Crystal record: TlSb2Se (P-1)

This crystal was derived from InSb2Se (P-1) by replacing In by Tl.

PBEsol: plane-wave DFT (GPAW), gave the structure
r2SCAN: meta-GGA DFT (VASP), relaxed for itself

Computing times, on virtual CPUs of a shared AMD EPYC server
Method | k-points | One run
PBEsol (GPAW) | 6×4×3 | 4 min on 4 CPUs
MGGAC (VASP) | 6×4×3 | not given
r2SCAN (VASP) | 6×4×3 | not given
HSE06 (VASP) | 4×2×2 | not given
HSE12s (VASP) | 4×2×2 | not given
One run is the wall time to compute the 8-atom cell from scratch, at fixed geometry with those k-points, plus any analysis of its bands, orbitals and charges, which differs between methods.

The relaxed crystal lies within 0.1 Å of the higher symmetry C2/m. In a test of crystals so near a higher symmetry, about one in twenty had stopped over 1 meV per atom short of its minimum.

{"space_group": "P-1 (No. 2)", "abc_angstrom": [4.185, 6.966, 8.827], "angles": [100.97, 103.71, 90.16], "sites": [["Se", "2i", 0.793, 0.2564, 0.0849], ["Tl", "2i", 0.1896, 0.1475, 0.8792], ["Sb", "2i", 0.0552, 0.3496, 0.6003], ["Sb", "2i", 0.4569, 0.1458, 0.4054]]}

Tl has 1 Sb at 3.00 and 3 Se at 2.75 to 2.89 Å.

Property | PBEsol | r2SCAN
Formation energy (eV/atom) | −0.015 | −0.080
Volume per atom (Å³) | 30.65 | 34.15

It has no band gap in PBEsol. The machine-learned potential PET-OMAD-S has no result, as it relaxes the parent to another structure.